Relaxed structures: SrC2

A uniaxial stress strained SrC2 along [001]. Positive strain is tensile. The atoms and the rest of the lattice relaxed, so that the only stress is the imposed one.

SrC2 (I4/mmm), +1% uniaxial strain along [001], relaxed in PBE (GPAW):
{"group": "I4/mmm", "cell": {"a": 4.112, "c": 6.874}, "sites": [["C", "4e", 0, 0, 0.4081], ["Sr", "2a", 0, 0, 0]]}

SrC2 (I4/mmm), +2% uniaxial strain along [001], relaxed in PBE (GPAW):
{"group": "I4/mmm", "cell": {"a": 4.106, "c": 6.942}, "sites": [["C", "4e", 0, 0, 0.409], ["Sr", "2a", 0, 0, 0]]}

SrC2 (I4/mmm), +3% uniaxial strain along [001], relaxed in PBE (GPAW):
{"group": "I4/mmm", "cell": {"a": 4.1, "c": 7.01}, "sites": [["C", "4e", 0, 0, 0.4098], ["Sr", "2a", 0, 0, 0]]}

SrC2 (I4/mmm), +3% uniaxial strain along [001], other dimensions held, relaxed in PBE (GPAW):
{"group": "I4/mmm", "cell": {"a": 4.118, "c": 7.01}, "sites": [["C", "4e", 0, 0, 0.4098], ["Sr", "2a", 0, 0, 0]]}
